Relaxed structures: GeSn2C3

Hydrostatic pressure was applied to GeSn2C3. The atoms and the lattice relaxed at each pressure.

GeSn2C3 (P3m1), at 2 GPa, relaxed in rev-vdW-DF2 (VASP):
{"group": "P3m1", "cell": {"a": 3.034, "c": 11.223}, "sites": [["C", "1b", "1/3", "2/3", 0.3482], ["C", "1c", "2/3", "1/3", 0.1712], ["C", "1c", "2/3", "1/3", 0.3001], ["Ge", "1a", 0, 0, 0.8182], ["Sn", "1a", 0, 0, 0.0623], ["Sn", "1b", "1/3", "2/3", 0.55]]}

GeSn2C3 (P3m1), at 4 GPa, relaxed in rev-vdW-DF2 (VASP):
{"group": "P3m1", "cell": {"a": 3.013, "c": 11.124}, "sites": [["C", "1b", "1/3", "2/3", 0.3492], ["C", "1c", "2/3", "1/3", 0.1714], ["C", "1c", "2/3", "1/3", 0.3014], ["Ge", "1a", 0, 0, 0.8151], ["Sn", "1a", 0, 0, 0.0606], ["Sn", "1b", "1/3", "2/3", 0.5523]]}

GeSn2C3 (P3m1), at 6 GPa, relaxed in rev-vdW-DF2 (VASP):
{"group": "P3m1", "cell": {"a": 2.993, "c": 11.037}, "sites": [["C", "1b", "1/3", "2/3", 0.3502], ["C", "1c", "2/3", "1/3", 0.1716], ["C", "1c", "2/3", "1/3", 0.3026], ["Ge", "1a", 0, 0, 0.8124], ["Sn", "1a", 0, 0, 0.0589], ["Sn", "1b", "1/3", "2/3", 0.5543]]}

GeSn2C3 (P3m1), at 8 GPa, relaxed in rev-vdW-DF2 (VASP):
{"group": "P3m1", "cell": {"a": 2.976, "c": 10.959}, "sites": [["C", "1b", "1/3", "2/3", 0.351], ["C", "1c", "2/3", "1/3", 0.1718], ["C", "1c", "2/3", "1/3", 0.3037], ["Ge", "1a", 0, 0, 0.8099], ["Sn", "1a", 0, 0, 0.0575], ["Sn", "1b", "1/3", "2/3", 0.556]]}
